Computed properties of Ni2SiAs (Pmn21)

This crystal was derived from Ni2GaAs (Pmn21; itself made from NiSi by substitution) by replacing Ga by Si.

We optimised the atoms and lattice with plane-wave PBE in VASP, keeping the symmetry. For comparison we relaxed it with the machine-learned potential MACE-MPA-0 and LDA (our DFT code).

Computing times, on virtual CPUs of a shared Intel Xeon (Granite Rapids) server
Method | k-points | One run
PBE (VASP) | 12×7×7 | not given
LDA (our DFT code) | 12×7×7 | 70 s on 1 CPU
r2SCAN (our DFT code) | 12×7×7 | 2.4 min on 2 CPUs
MACE-MPA-0 | n/a | under 1 s on 1 CPU
One run is the wall time to compute the 8-atom cell from scratch, at fixed geometry with those k-points, plus any analysis of its bands, orbitals and charges, which differs between methods.

The density of states is a broadened average over interpolated bands, and can be 20% or more from the value at the Fermi level itself. In a related crystal, the density of states at E_F still moved on a denser k-mesh. The properties listed below are for a state with no moment on Ni.

{"space_group": "Pmn21 (No. 31)", "abc_angstrom": [3.455, 5.288, 5.818], "angles": [90, 90, 90], "sites": [["Ni", "2a", 0, 0.7434, 0.803], ["Ni", "2a", 0, 0.2705, 0.6936], ["Si", "2a", 0, 0.441, 0.0849], ["As", "2a", 0, 0.9382, 0.4185]]}

Formation energy (eV/atom): PBE gives −0.354, MACE-MPA-0 gives −0.375, LDA gives −0.437
Volume per atom (Å³): PBE gives 13.29, MACE-MPA-0 gives 13.16, LDA gives 12.44
Bulk modulus (GPa): MACE-MPA-0 gives 150
Density of states at E_F (states/eV per atom): PBE gives 0.45, LDA gives 0.44

It has no band gap in PBE.

At 0 K, MACE-MPA-0 finds no imaginary vibration in a supercell of 32 atoms.